Relaxed structures: HfTi2NbN4

In HfTi2NbN4, every Nb atom was replaced by V, Zr or Ta. Each began in the structure of HfTi2NbN4, and the atoms and the lattice relaxed within its symmetry.

HfTi2VN4 (P2/m), held on the lattice of HfTi2NbN4, spin-polarized, relaxed in PBE (GPAW):
{"group": "P2/m", "cell": {"a": 5.352, "b": 3.088, "c": 5.364, "beta": 109.36}, "sites": [["Hf", "1e", 0.5, 0.5, 0], ["N", "2m", 0.244, 0, 0.7416], ["N", "2n", 0.2473, 0.5, 0.2554], ["Ti", "1f", 0, 0.5, 0.5], ["Ti", "1g", 0.5, 0, 0.5], ["V", "1a", 0, 0, 0]]}
